Relaxed structures: ScNi2Ga

Films of ScNi2Ga with (110) faces were cut to different thicknesses. Each has the bulk's composition, and bare surfaces. The in-plane lattice was held at the bulk's, and all atoms relaxed.

ScNi2Ga (Fm-3m), relaxed in r2SCAN:
{"group": "Fm-3m", "cell": {"a": 5.987}, "sites": [["Ga", "4b", 0, 0, 0.5], ["Ni", "8c", 0.25, 0.25, 0.25], ["Sc", "4a", 0, 0, 0]]}

ScNi2Ga (Fm-3m), relaxed in r2SCAN+rVV10:
{"group": "Fm-3m", "cell": {"a": 5.967}, "sites": [["Ga", "4b", 0, 0, 0.5], ["Ni", "8c", 0.25, 0.25, 0.25], ["Sc", "4a", 0, 0, 0]]}

The (110) surface of ScNi2Ga (Fm-3m), 4.2 Å film, relaxed in r2SCAN:
8
Lattice="4.2337 0 0 0 5.9874 0 0 0 15.1066" pbc="T T F"
Sc 2.117 2.994 6.257
Ga 2.117 0 6.601
Ni 0 1.251 6.746
Ni 0 4.736 6.746
Ni 2.117 1.743 8.361
Ni 2.117 4.245 8.361
Ga 0 2.994 8.505
Sc 0 0 8.85

The (110) surface of ScNi2Ga (Fm-3m), 4.2 Å film, relaxed in PBEsol:
8
Lattice="4.2131 0 0 0 5.9582 0 0 0 15.1066" pbc="T T F"
Sc 2.107 2.979 6.264
Ga 2.107 0 6.601
Ni 0 1.25 6.747
Ni 0 4.709 6.747
Ni 2.107 1.729 8.359
Ni 2.107 4.229 8.359
Ga 0 2.979 8.505
Sc 0 0 8.843

The (110) surface of ScNi2Ga (Fm-3m), 4.2 Å film, relaxed in r2SCAN+rVV10:
8
Lattice="4.2193 0 0 0 5.9669 0 0 0 15.1066" pbc="T T F"
Sc 2.11 2.983 6.246
Ga 2.11 0 6.598
Ni 0 1.248 6.749
Ni 0 4.719 6.749
Ni 2.11 1.735 8.358
Ni 2.11 4.232 8.358
Ga 0 2.983 8.508
Sc 0 0 8.861

The (110) surface of ScNi2Ga (Fm-3m), 6.3 Å film, relaxed in r2SCAN:
12
Lattice="4.2337 0 0 0 5.9874 0 0 0 17.2132" pbc="T T F"
Sc 2.117 2.994 6.349
Ga 2.117 0 6.528
Ni 0 1.364 6.624
Ni 0 4.623 6.624
Sc 0 0 8.607
Ni 2.117 1.633 8.607
Ga 0 2.994 8.607
Ni 2.117 4.354 8.607
Ni 0 1.364 10.59
Ni 0 4.623 10.59
Ga 2.117 0 10.686
Sc 2.117 2.994 10.864

The (110) surface of ScNi2Ga (Fm-3m), 6.3 Å film, relaxed in PBEsol:
12
Lattice="4.2131 0 0 0 5.9582 0 0 0 17.2132" pbc="T T F"
Sc 2.107 2.979 6.356
Ga 2.107 0 6.547
Ni 0 1.363 6.629
Ni 0 4.595 6.629
Sc 0 0 8.607
Ni 2.107 1.634 8.607
Ga 0 2.979 8.607
Ni 2.107 4.324 8.607
Ni 0 1.363 10.584
Ni 0 4.595 10.584
Ga 2.107 0 10.667
Sc 2.107 2.979 10.857

The (110) surface of ScNi2Ga (Fm-3m), 6.3 Å film, relaxed in r2SCAN+rVV10:
12
Lattice="4.2193 0 0 0 5.9669 0 0 0 17.2132" pbc="T T F"
Sc 2.11 2.983 6.346
Ga 2.11 0 6.533
Ni 0 1.363 6.629
Ni 0 4.603 6.629
Sc 0 0 8.607
Ni 2.11 1.626 8.607
Ga 0 2.983 8.607
Ni 2.11 4.341 8.607
Ni 0 1.363 10.584
Ni 0 4.603 10.584
Ga 2.11 0 10.681
Sc 2.11 2.983 10.868

The (110) surface of ScNi2Ga (Fm-3m), 8.4 Å film, relaxed in r2SCAN:
16
Lattice="4.2337 0 0 0 5.9874 0 0 0 19.3198" pbc="T T F"
Sc 2.117 2.994 6.27
Ga 2.117 0 6.45
Ni 0 1.288 6.635
Ni 0 4.699 6.635
Ni 2.117 1.601 8.395
Ni 2.117 4.387 8.395
Ga 0 2.994 8.463
Sc 0 0 8.741
Sc 2.117 2.994 10.579
Ga 2.117 0 10.856
Ni 0 1.393 10.925
Ni 0 4.594 10.925
Ni 2.117 1.705 12.685
Ni 2.117 4.282 12.685
Ga 0 2.994 12.87
Sc 0 0 13.049

The (110) surface of ScNi2Ga (Fm-3m), 8.4 Å film, relaxed in PBEsol:
16
Lattice="4.2131 0 0 0 5.9582 0 0 0 19.3198" pbc="T T F"
Sc 2.107 2.979 6.307
Ga 2.107 0 6.478
Ni 0 1.299 6.654
Ni 0 4.659 6.654
Ni 2.107 1.579 8.432
Ni 2.107 4.379 8.432
Ga 0 2.979 8.499
Sc 0 0 8.733
Sc 2.107 2.979 10.587
Ga 2.107 0 10.821
Ni 0 1.4 10.888
Ni 0 4.558 10.888
Ni 2.107 1.68 12.666
Ni 2.107 4.278 12.666
Ga 0 2.979 12.842
Sc 0 0 13.013

The (110) surface of ScNi2Ga (Fm-3m), 8.4 Å film, relaxed in r2SCAN+rVV10:
16
Lattice="4.2193 0 0 0 5.9669 0 0 0 19.3198" pbc="T T F"
Sc 2.11 2.983 6.283
Ga 2.11 0 6.463
Ni 0 1.292 6.647
Ni 0 4.674 6.647
Ni 2.11 1.582 8.418
Ni 2.11 4.385 8.418
Ga 0 2.983 8.481
Sc 0 0 8.741
Sc 2.11 2.983 10.579
Ga 2.11 0 10.839
Ni 0 1.401 10.901
Ni 0 4.566 10.901
Ni 2.11 1.691 12.673
Ni 2.11 4.276 12.673
Ga 0 2.983 12.857
Sc 0 0 13.037

The (110) surface of ScNi2Ga (Fm-3m), 10.5 Å film, relaxed in r2SCAN:
20
Lattice="4.2337 0 0 0 5.9874 0 0 0 21.4264" pbc="T T F"
Sc 2.117 2.994 6.323
Ga 2.117 0 6.508
Ni 0 1.324 6.644
Ni 0 4.664 6.644
Ni 2.117 1.581 8.527
Ga 0 2.994 8.5
Ni 2.117 4.406 8.527
Sc 0 0 8.703
Ga 2.117 0 10.713
Ni 0 1.57 10.713
Sc 2.117 2.994 10.713
Ni 0 4.418 10.713
Sc 0 0 12.724
Ni 2.117 1.581 12.899
Ga 0 2.994 12.927
Ni 2.117 4.406 12.899
Ni 0 1.324 14.782
Ni 0 4.664 14.782
Ga 2.117 0 14.919
Sc 2.117 2.994 15.103

The (110) surface of ScNi2Ga (Fm-3m), 10.5 Å film, relaxed in PBEsol:
20
Lattice="4.2131 0 0 0 5.9582 0 0 0 21.4264" pbc="T T F"
Sc 2.107 2.979 6.339
Ga 2.107 0 6.529
Ni 0 1.324 6.659
Ni 0 4.634 6.659
Ni 2.107 1.578 8.533
Ga 0 2.979 8.518
Ni 2.107 4.38 8.533
Sc 0 0 8.707
Ga 2.107 0 10.713
Ni 0 1.556 10.713
Sc 2.107 2.979 10.713
Ni 0 4.402 10.713
Sc 0 0 12.719
Ni 2.107 1.578 12.893
Ga 0 2.979 12.908
Ni 2.107 4.38 12.893
Ni 0 1.324 14.767
Ni 0 4.634 14.767
Ga 2.107 0 14.897
Sc 2.107 2.979 15.087

The (110) surface of ScNi2Ga (Fm-3m), 10.5 Å film, relaxed in r2SCAN+rVV10:
20
Lattice="4.2193 0 0 0 5.9669 0 0 0 21.4264" pbc="T T F"
Sc 2.11 2.983 6.326
Ga 2.11 0 6.519
Ni 0 1.323 6.655
Ni 0 4.644 6.655
Ni 2.11 1.574 8.536
Ga 0 2.983 8.51
Ni 2.11 4.393 8.536
Sc 0 0 8.708
Ga 2.11 0 10.713
Ni 0 1.563 10.713
Sc 2.11 2.983 10.713
Ni 0 4.404 10.713
Sc 0 0 12.718
Ni 2.11 1.574 12.89
Ga 0 2.983 12.917
Ni 2.11 4.393 12.89
Ni 0 1.323 14.771
Ni 0 4.644 14.771
Ga 2.11 0 14.907
Sc 2.11 2.983 15.1
